Relaxed structures: Mo6PtNi

One point defect at a time was put into Mo6PtNi: Ni vacancy; Mo-on-Pt antisite. The perfect cell has 32 atoms. Its lattice was held, and the atoms relaxed.

A neutral Ni vacancy in Mo6PtNi (P4/mmm), 32-atom cell, relaxed in r2SCAN:
{"group": "I4/mmm", "cell": {"a": 7.831, "c": 15.482}, "sites": [["Mo", "8f", 0.25, 0.25, 0.25], ["Mo", "8h", 0.2497, 0.2497, 0.5], ["Mo", "16n", 0, 0.2488, 0.1201], ["Mo", "16n", 0, 0.2504, 0.3791], ["Ni", "2b", 0, 0, 0.5], ["Ni", "4c", 0, 0.5, 0], ["Pt", "4d", 0, 0.5, 0.25], ["Pt", "4e", 0, 0, 0.2503]]}

A neutral Ni vacancy in Mo6PtNi (P4/mmm), 32-atom cell, relaxed in PBEsol:
{"group": "I4/mmm", "cell": {"a": 7.781, "c": 15.408}, "sites": [["Mo", "8f", 0.25, 0.25, 0.25], ["Mo", "8h", 0.2496, 0.2496, 0.5], ["Mo", "16n", 0, 0.2488, 0.1201], ["Mo", "16n", 0, 0.2504, 0.3789], ["Ni", "2b", 0, 0, 0.5], ["Ni", "4c", 0, 0.5, 0], ["Pt", "4d", 0, 0.5, 0.25], ["Pt", "4e", 0, 0, 0.2503]]}

A neutral Mo-on-Pt antisite in Mo6PtNi (P4/mmm), 32-atom cell, relaxed in r2SCAN:
{"group": "I4/mmm", "cell": {"a": 7.831, "c": 15.482}, "sites": [["Mo", "2a", 0, 0, 0], ["Mo", "8f", 0.25, 0.25, 0.25], ["Mo", "8h", 0.2472, 0.2472, 0], ["Mo", "16n", 0, 0.2488, 0.371], ["Mo", "16n", 0, 0.2529, 0.1316], ["Ni", "4d", 0, 0.5, 0.25], ["Ni", "4e", 0, 0, 0.2507], ["Pt", "2b", 0, 0, 0.5], ["Pt", "4c", 0, 0.5, 0]]}

A neutral Mo-on-Pt antisite in Mo6PtNi (P4/mmm), 32-atom cell, relaxed in PBEsol:
{"group": "I4/mmm", "cell": {"a": 7.781, "c": 15.408}, "sites": [["Mo", "2a", 0, 0, 0], ["Mo", "8f", 0.25, 0.25, 0.25], ["Mo", "8h", 0.2475, 0.2475, 0], ["Mo", "16n", 0, 0.2488, 0.371], ["Mo", "16n", 0, 0.2525, 0.1312], ["Ni", "4d", 0, 0.5, 0.25], ["Ni", "4e", 0, 0, 0.2506], ["Pt", "2b", 0, 0, 0.5], ["Pt", "4c", 0, 0.5, 0]]}
